Relaxed structures: LiPbOI

Films of LiPbOI with (010) faces were cut to different thicknesses. Each has the bulk's composition, and bare surfaces. Indices refer to the conventional cell of the ordered crystal (C2/m). The in-plane lattice was held at the bulk's, and all atoms relaxed.

The (010) surface of LiPbOI (C2/m), 4.1 Å film, relaxed in PBE (Quantum ESPRESSO):
16
Lattice="11.9458 0.267 0 -0.5468 8.589 0 0 0 15.0265" pbc="T T F"
Pb 3.923 2.988 6.5
Pb 7.476 5.868 6.5
Li 8.652 0.965 6.558
Li 2.747 7.891 6.558
O 2.994 1.034 6.756
O 8.405 7.822 6.756
I 10.941 2.446 7.045
I 0.458 6.41 7.045
I 6.704 2.249 7.981
I 4.695 6.607 7.981
O 2.706 3.394 8.271
O 8.693 5.462 8.271
Pb 1.776 1.44 8.527
Li 8.993 3.73 8.468
Li 2.406 5.126 8.468
Pb 9.623 7.416 8.527

The (010) surface of LiPbOI (C2/m), 6.1 Å film, relaxed in PBE (Quantum ESPRESSO):
24
Lattice="11.9458 0.267 0 -0.5468 8.589 0 0 0 17.0529" pbc="T T F"
I 9.704 3.434 5.878
I 1.695 5.422 5.878
Li 8.644 1.04 6.538
Pb 3.903 2.801 6.546
Pb 7.496 6.055 6.546
Li 2.755 7.816 6.538
O 2.844 0.934 6.84
O 8.554 7.922 6.84
Pb 1.476 1.437 8.526
I 6.651 2.121 8.526
O 2.938 3.275 8.526
Li 9.031 3.829 8.526
Li 2.368 5.027 8.526
O 8.461 5.581 8.526
I 4.748 6.736 8.526
Pb 9.923 7.419 8.526
O 2.844 0.934 10.213
O 8.554 7.922 10.213
Li 8.644 1.04 10.515
Pb 3.903 2.801 10.507
Pb 7.496 6.055 10.507
Li 2.755 7.816 10.515
I 9.704 3.434 11.175
I 1.695 5.422 11.175

The (010) surface of LiPbOI (C2/m), 8.1 Å film, relaxed in PBE (Quantum ESPRESSO):
32
Lattice="11.9458 0.267 0 -0.5468 8.589 0 0 0 19.0794" pbc="T T F"
I 10.699 2.64 6.423
I 0.7 6.216 6.423
Li 8.649 0.896 6.483
Li 2.75 7.961 6.483
Pb 3.833 3.096 6.72
Pb 7.566 5.76 6.72
O 3.107 1.095 6.907
O 8.292 7.761 6.907
I 6.812 2.258 8.139
I 4.587 6.598 8.139
Pb 1.6 1.295 8.546
Pb 9.798 7.561 8.546
O 2.653 3.391 8.613
Li 9.62 3.834 8.596
Li 1.779 5.022 8.596
O 8.746 5.465 8.613
Li 8.025 0.861 10.483
O 3.047 1.037 10.466
Pb 4.099 3.133 10.533
Pb 7.3 5.723 10.533
O 8.352 7.819 10.466
Li 3.374 7.995 10.483
I 10.834 2.437 10.94
I 0.565 6.419 10.94
O 2.592 3.333 12.172
O 8.806 5.523 12.172
Pb 1.866 1.332 12.36
Pb 9.533 7.524 12.36
Li 8.996 3.8 12.597
Li 2.403 5.057 12.597
I 6.947 2.055 12.657
I 4.452 6.801 12.657

The (010) surface of LiPbOI (C2/m), 10.1 Å film, relaxed in PBE (Quantum ESPRESSO):
40
Lattice="11.9458 0.267 0 -0.5468 8.589 0 0 0 21.1059" pbc="T T F"
I 9.797 3.352 5.739
I 1.602 5.504 5.739
Li 8.588 1.028 6.462
Li 2.811 7.828 6.462
Pb 3.838 2.918 6.64
Pb 7.561 5.938 6.64
O 3.006 0.936 6.944
O 8.393 7.92 6.944
I 6.725 2.194 8.344
I 4.674 6.662 8.344
Li 9.293 3.839 8.366
Li 2.106 5.017 8.366
O 2.757 3.305 8.607
O 8.642 5.551 8.607
Pb 1.671 1.272 8.682
Pb 9.728 7.584 8.682
Li 8.011 0.84 10.553
O 3.105 1.084 10.553
I 10.395 2.544 10.553
Pb 4.093 3.149 10.553
Pb 7.306 5.707 10.553
I 1.004 6.312 10.553
O 8.294 7.772 10.553
Li 3.388 8.016 10.553
Pb 1.671 1.272 12.424
Pb 9.728 7.584 12.424
O 2.757 3.305 12.499
O 8.642 5.551 12.499
Li 9.293 3.839 12.74
Li 2.106 5.017 12.74
I 6.725 2.194 12.762
I 4.674 6.662 12.762
O 3.006 0.936 14.162
O 8.393 7.92 14.162
Pb 3.838 2.918 14.466
Pb 7.561 5.938 14.466
Li 8.588 1.028 14.644
Li 2.811 7.828 14.644
I 9.797 3.352 15.367
I 1.602 5.504 15.367
